Relaxed structures: In3GaAlN5

One point defect at a time was put into In3GaAlN5: N vacancy (site 3 of 5); In vacancy (site 2 of 3). The perfect cell has 30 atoms. Its lattice was held, and the atoms relaxed.

A neutral N vacancy (site 3 of 5) in In3GaAlN5 (R3m), 30-atom cell, relaxed in PBE (VASP):
29
Lattice="-5.107 2.9485 0 -5.107 -2.9485 0 1.7023 0.9828 14.0448" pbc="T T T"
N -5.108 -0.982 0.853
N -6.809 1.965 0.853
N -3.404 1.966 0.851
In -5.111 -0.982 2.99
In -6.81 1.962 2.99
In -3.4 1.969 2.988
N -8.504 0.978 3.894
N -5.115 0.978 3.891
N -1.703 0.992 3.894
Al -3.619 -1.839 5.711
Al -1.7 0.734 5.711
Al -4.881 1.113 5.704
N -3.405 0.003 6.293
N -5.105 2.947 6.293
Ga -6.814 -0.002 8.069
Ga -3.406 0 8.315
Ga -0.001 -0.001 8.315
N -5.11 -0.983 8.819
N -6.811 1.963 8.819
N -3.406 1.965 8.822
In -5.118 -0.978 11.043
In -6.811 1.953 11.043
In -3.394 1.972 11.045
N -3.412 -1.962 11.872
N -5.102 0.986 11.869
N -1.703 0.975 11.872
In -5.106 0.983 14.037
In -1.702 0.982 14.042
In 1.701 0.983 14.042

A neutral In vacancy (site 2 of 3) in In3GaAlN5 (R3m), 30-atom cell, spin-polarized, relaxed in PBE (VASP):
29
Lattice="-5.107 2.9485 0 -5.107 -2.9485 0 1.7023 0.9828 14.0448" pbc="T T T"
In -6.81 -0.013 0.008
In -3.393 0.007 0.007
In -0.012 0.005 0.008
N -5.104 -0.981 0.86
N -6.81 1.962 0.861
N -3.408 1.967 0.861
In -5.107 -0.983 3.011
In -1.702 -0.983 3.014
In -3.405 1.966 3.014
N -3.405 -1.966 3.849
N -5.107 0.982 3.849
N -1.702 0.983 3.849
Al -3.409 -1.963 5.72
Al -5.107 0.978 5.72
Al -1.698 0.985 5.72
N -6.814 0.002 6.259
N -3.401 0.002 6.259
N -5.107 2.944 6.259
Ga -6.821 0.007 8.246
Ga -3.393 0.007 8.246
Ga -5.107 2.935 8.246
N -5.107 -0.983 8.644
N -1.703 -0.983 8.843
N -3.405 1.966 8.843
In -1.702 -0.982 11.024
In -3.404 1.965 11.024
N -8.448 0.946 11.926
N -1.762 0.948 11.924
N -5.107 1.056 11.926
